Relaxed structures: Lu2Ru2O7

In Lu2Ru2O7, every Ru atom was replaced by Os, Pt or Pb. Each began in the structure of Lu2Ru2O7, and the atoms and the lattice relaxed within its symmetry.

Lu2Ru2O7 (Fd-3m), spin-polarized, relaxed in r2SCAN (VASP):
{"group": "Fd-3m", "origin": 2, "cell": {"a": 10.074}, "sites": [["Lu", "16c", 0, 0, 0], ["O", "8a", 0.125, 0.125, 0.125], ["O", "48f", 0.0895, 0.375, 0.875], ["Ru", "16d", 0, 0, 0.5]]}

Lu2Ru2O7 (Fd-3m), spin-polarized, relaxed in PBEsol (VASP) (doubtful):
{"group": "Fd-3m", "origin": 2, "cell": {"a": 9.993}, "sites": [["Lu", "16c", 0, 0, 0], ["O", "8a", 0.125, 0.125, 0.125], ["O", "48f", 0.0865, 0.375, 0.875], ["Ru", "16d", 0, 0, 0.5]]}

Lu2Os2O7 (Fd-3m), spin-polarized, relaxed in PBEsol (VASP) (doubtful):
{"group": "Fd-3m", "origin": 2, "cell": {"a": 10.062}, "sites": [["Lu", "16c", 0, 0, 0], ["O", "8a", 0.125, 0.125, 0.125], ["O", "48f", 0.0889, 0.375, 0.875], ["Os", "16d", 0, 0, 0.5]]}

Lu2Pt2O7 (Fd-3m), relaxed in r2SCAN (VASP):
{"group": "Fd-3m", "origin": 2, "cell": {"a": 10.108}, "sites": [["Lu", "16c", 0, 0, 0], ["O", "8a", 0.125, 0.125, 0.125], ["O", "48f", 0.0928, 0.375, 0.875], ["Pt", "16d", 0, 0, 0.5]]}

Lu2Pt2O7 (Fd-3m), relaxed in PBEsol (VASP):
{"group": "Fd-3m", "origin": 2, "cell": {"a": 10.063}, "sites": [["Lu", "16c", 0, 0, 0], ["O", "8a", 0.125, 0.125, 0.125], ["O", "48f", 0.093, 0.375, 0.875], ["Pt", "16d", 0, 0, 0.5]]}

Lu2Pb2O7 (Fd-3m), relaxed in r2SCAN (VASP):
{"group": "Fd-3m", "origin": 2, "cell": {"a": 10.582}, "sites": [["Lu", "16c", 0, 0, 0], ["O", "8a", 0.125, 0.125, 0.125], ["O", "48f", 0.101, 0.375, 0.875], ["Pb", "16d", 0, 0, 0.5]]}

Lu2Pb2O7 (Fd-3m), relaxed in PBEsol (VASP):
{"group": "Fd-3m", "origin": 2, "cell": {"a": 10.562}, "sites": [["Lu", "16c", 0, 0, 0], ["O", "8a", 0.125, 0.125, 0.125], ["O", "48f", 0.1025, 0.375, 0.875], ["Pb", "16d", 0, 0, 0.5]]}

Lu2Pb2O7 (Fd-3m), held on the lattice of Lu2Ru2O7, relaxed in r2SCAN (VASP):
{"group": "Fd-3m", "origin": 2, "cell": {"a": 10.074}, "sites": [["Lu", "16c", 0, 0, 0], ["O", "8a", 0.125, 0.125, 0.125], ["O", "48f", 0.1047, 0.375, 0.875], ["Pb", "16d", 0, 0, 0.5]]}

Lu2Pb2O7 (Fd-3m), held on the lattice of Lu2Ru2O7, relaxed in PBEsol (VASP):
{"group": "Fd-3m", "origin": 2, "cell": {"a": 9.994}, "sites": [["Lu", "16c", 0, 0, 0], ["O", "8a", 0.125, 0.125, 0.125], ["O", "48f", 0.1066, 0.375, 0.875], ["Pb", "16d", 0, 0, 0.5]]}
